Relaxed structures: Rh3PtGa2

In Rh3PtGa2, every Pt atom was replaced by Co, Ni, Pd or Ag. Each began in the structure of Rh3PtGa2, and the atoms and the lattice relaxed within its symmetry.

Rh3PtGa2 (P2/m), relaxed in optPBE-vdW (VASP):
{"group": "P2/m", "cell": {"a": 4.593, "b": 2.893, "c": 6.623, "beta": 98.76}, "sites": [["Ga", "2n", 0.2115, 0.5, 0.3205], ["Pt", "1e", 0.5, 0.5, 0], ["Rh", "1a", 0, 0, 0], ["Rh", "2m", 0.2747, 0, 0.6463]]}

Rh3PtGa2 (P2/m), relaxed in r2SCAN+SOC (our DFT code):
{"group": "P2/m", "cell": {"a": 4.532, "b": 2.852, "c": 6.554, "beta": 98.76}, "sites": [["Ga", "2n", 0.2121, 0.5, 0.3215], ["Pt", "1e", 0.5, 0.5, 0], ["Rh", "1a", 0, 0, 0], ["Rh", "2m", 0.2752, 0, 0.6473]]}

Rh3PtGa2 (P2/m), relaxed in optB88-vdW (CP2K):
{"group": "P2/m", "cell": {"a": 4.6, "b": 2.896, "c": 6.629, "beta": 98.78}, "sites": [["Ga", "2n", 0.2108, 0.5, 0.3209], ["Pt", "1e", 0.5, 0.5, 0], ["Rh", "1a", 0, 0, 0], ["Rh", "2m", 0.2749, 0, 0.6471]]}

Rh3CoGa2 (started in P2/m), spin-polarized, relaxed in PBEsol (our DFT code) (doubtful: it relaxed to a cell whose proportions differ from the given one's by over 8%):
{"group": "Cmmm", "cell": {"a": 4.199, "b": 12.632, "c": 2.952}, "sites": [["Co", "2c", 0, 0.5, 0.5], ["Ga", "4j", 0, 0.162, 0.5], ["Rh", "2a", 0, 0, 0], ["Rh", "4i", 0, 0.3316, 0]]}

Rh3CoGa2 (P2/m), spin-polarized, relaxed in optPBE-vdW (VASP):
{"group": "P2/m", "cell": {"a": 4.257, "b": 3.012, "c": 6.755, "beta": 108.36}, "sites": [["Co", "1e", 0.5, 0.5, 0], ["Ga", "2n", 0.1614, 0.5, 0.3225], ["Rh", "1a", 0, 0, 0], ["Rh", "2m", 0.331, 0, 0.6622]]}

Rh3CoGa2 (P2/m), spin-polarized, relaxed in HISS (our DFT code):
{"group": "P2/m", "cell": {"a": 4.225, "b": 2.984, "c": 6.663, "beta": 108.47}, "sites": [["Co", "1e", 0.5, 0.5, 0], ["Ga", "2n", 0.1615, 0.5, 0.323], ["Rh", "1a", 0, 0, 0], ["Rh", "2m", 0.3286, 0, 0.6572]]}

Rh3NiGa2 (Cmmm), spin-polarized, relaxed in PBEsol (our DFT code):
{"group": "Cmmm", "cell": {"a": 4.169, "b": 12.536, "c": 2.974}, "sites": [["Ga", "4j", 0, 0.1621, 0.5], ["Ni", "2c", 0, 0.5, 0.5], ["Rh", "2a", 0, 0, 0], ["Rh", "4i", 0, 0.3325, 0]]}

Rh3NiGa2 (started in Cmmm), spin-polarized, relaxed in optPBE-vdW (VASP):
{"group": "P2/m", "cell": {"a": 4.238, "b": 3.026, "c": 6.715, "beta": 108.38}, "sites": [["Ga", "2n", 0.1616, 0.5, 0.3231], ["Ni", "1e", 0.5, 0.5, 0], ["Rh", "1a", 0, 0, 0], ["Rh", "2m", 0.3319, 0, 0.664]]}

Rh3NiGa2 (started in Cmmm), spin-polarized, relaxed in HSE06 (our DFT code):
{"group": "P2/m", "cell": {"a": 4.209, "b": 2.979, "c": 6.661, "beta": 108.43}, "sites": [["Ga", "2n", 0.1621, 0.5, 0.324], ["Ni", "1e", 0.5, 0.5, 0], ["Rh", "1a", 0, 0, 0], ["Rh", "2m", 0.3305, 0, 0.6612]]}

Rh3NiGa2 (started in Cmmm), spin-polarized, relaxed in HISS (our DFT code):
{"group": "P2/m", "cell": {"a": 4.205, "b": 2.967, "c": 6.641, "beta": 108.47}, "sites": [["Ga", "2n", 0.1621, 0.5, 0.3239], ["Ni", "1e", 0.5, 0.5, 0], ["Rh", "1a", 0, 0, 0], ["Rh", "2m", 0.3295, 0, 0.6594]]}

Rh3PdGa2 (P2/m), relaxed in PBEsol (our DFT code):
{"group": "P2/m", "cell": {"a": 4.435, "b": 2.884, "c": 6.526, "beta": 100.3}, "sites": [["Ga", "2n", 0.2093, 0.5, 0.3198], ["Pd", "1e", 0.5, 0.5, 0], ["Rh", "1a", 0, 0, 0], ["Rh", "2m", 0.2796, 0, 0.6482]]}

Rh3PdGa2 (P2/m), relaxed in optPBE-vdW (VASP):
{"group": "P2/m", "cell": {"a": 4.511, "b": 2.941, "c": 6.623, "beta": 100.28}, "sites": [["Ga", "2n", 0.2072, 0.5, 0.3188], ["Pd", "1e", 0.5, 0.5, 0], ["Rh", "1a", 0, 0, 0], ["Rh", "2m", 0.2803, 0, 0.6462]]}

Rh3PdGa2 (P2/m), relaxed in HSE06 (our DFT code):
{"group": "P2/m", "cell": {"a": 4.411, "b": 2.919, "c": 6.548, "beta": 101.02}, "sites": [["Ga", "2n", 0.2036, 0.5, 0.3201], ["Pd", "1e", 0.5, 0.5, 0], ["Rh", "1a", 0, 0, 0], ["Rh", "2m", 0.2828, 0, 0.6465]]}

Rh3PdGa2 (P2/m), relaxed in HISS (our DFT code):
{"group": "P2/m", "cell": {"a": 4.387, "b": 2.914, "c": 6.521, "beta": 101.12}, "sites": [["Ga", "2n", 0.2019, 0.5, 0.32], ["Pd", "1e", 0.5, 0.5, 0], ["Rh", "1a", 0, 0, 0], ["Rh", "2m", 0.283, 0, 0.6457]]}

Rh3AgGa2 (started in P2/m), relaxed in PBEsol (our DFT code) (doubtful: it relaxed to a cell whose proportions differ from the given one's by over 8%):
{"group": "Cmmm", "cell": {"a": 4.364, "b": 12.899, "c": 2.979}, "sites": [["Ag", "2c", 0, 0.5, 0.5], ["Ga", "4j", 0, 0.1616, 0.5], ["Rh", "2a", 0, 0, 0], ["Rh", "4i", 0, 0.3227, 0]]}

Rh3AgGa2 (P2/m), relaxed in optPBE-vdW (VASP):
{"group": "P2/m", "cell": {"a": 4.46, "b": 3.027, "c": 6.922, "beta": 108.8}, "sites": [["Ag", "1e", 0.5, 0.5, 0], ["Ga", "2n", 0.1608, 0.5, 0.3218], ["Rh", "1a", 0, 0, 0], ["Rh", "2m", 0.3213, 0, 0.6428]]}

Rh3AgGa2 (P2/m), relaxed in r2SCAN+SOC (our DFT code):
{"group": "P2/m", "cell": {"a": 4.393, "b": 2.991, "c": 6.835, "beta": 108.72}, "sites": [["Ag", "1e", 0.5, 0.5, 0], ["Ga", "2n", 0.1616, 0.5, 0.3231], ["Rh", "1a", 0, 0, 0], ["Rh", "2m", 0.322, 0, 0.6441]]}

Rh3AgGa2 (P2/m), relaxed in HSE06 (our DFT code):
{"group": "P2/m", "cell": {"a": 4.41, "b": 2.989, "c": 6.809, "beta": 108.87}, "sites": [["Ag", "1e", 0.5, 0.5, 0], ["Ga", "2n", 0.1606, 0.5, 0.3213], ["Rh", "1a", 0, 0, 0], ["Rh", "2m", 0.3211, 0, 0.6421]]}

Rh3AgGa2 (P2/m), relaxed in HISS (our DFT code):
{"group": "P2/m", "cell": {"a": 4.399, "b": 2.982, "c": 6.769, "beta": 108.85}, "sites": [["Ag", "1e", 0.5, 0.5, 0], ["Ga", "2n", 0.1606, 0.5, 0.3208], ["Rh", "1a", 0, 0, 0], ["Rh", "2m", 0.3204, 0, 0.6413]]}

Rh3NiGa2 (P2/m), held on the lattice of Rh3PtGa2, spin-polarized, relaxed in r2SCAN (our DFT code):
{"group": "P2/m", "cell": {"a": 4.536, "b": 2.852, "c": 6.55, "beta": 98.65}, "sites": [["Ga", "2n", 0.2036, 0.5, 0.3193], ["Ni", "1e", 0.5, 0.5, 0], ["Rh", "1a", 0, 0, 0], ["Rh", "2m", 0.2953, 0, 0.6569]]}

Rh3NiGa2 (P2/m), held on the lattice of Rh3PtGa2, spin-polarized, relaxed in PBEsol (our DFT code):
{"group": "P2/m", "cell": {"a": 4.52, "b": 2.834, "c": 6.533, "beta": 98.82}, "sites": [["Ga", "2n", 0.212, 0.5, 0.3189], ["Ni", "1e", 0.5, 0.5, 0], ["Rh", "1a", 0, 0, 0], ["Rh", "2m", 0.2873, 0, 0.6574]]}

Rh3NiGa2 (P2/m), held on the lattice of Rh3PtGa2, spin-polarized, relaxed in optPBE-vdW (VASP):
{"group": "P2/m", "cell": {"a": 4.593, "b": 2.893, "c": 6.623, "beta": 98.76}, "sites": [["Ga", "2n", 0.2111, 0.5, 0.3177], ["Ni", "1e", 0.5, 0.5, 0], ["Rh", "1a", 0, 0, 0], ["Rh", "2m", 0.2876, 0, 0.6554]]}

Rh3NiGa2 (P2/m), held on the lattice of Rh3PtGa2, spin-polarized, relaxed in HSE06 (our DFT code):
{"group": "P2/m", "cell": {"a": 4.506, "b": 2.854, "c": 6.542, "beta": 98.66}, "sites": [["Ga", "2n", 0.1897, 0.5, 0.3207], ["Ni", "1e", 0.5, 0.5, 0], ["Rh", "1a", 0, 0, 0], ["Rh", "2m", 0.3033, 0, 0.6532]]}

Rh3NiGa2 (P2/m), held on the lattice of Rh3PtGa2, spin-polarized, relaxed in HISS (our DFT code):
{"group": "P2/m", "cell": {"a": 4.479, "b": 2.85, "c": 6.512, "beta": 98.64}, "sites": [["Ga", "2n", 0.1926, 0.5, 0.3214], ["Ni", "1e", 0.5, 0.5, 0], ["Rh", "1a", 0, 0, 0], ["Rh", "2m", 0.2995, 0, 0.6512]]}
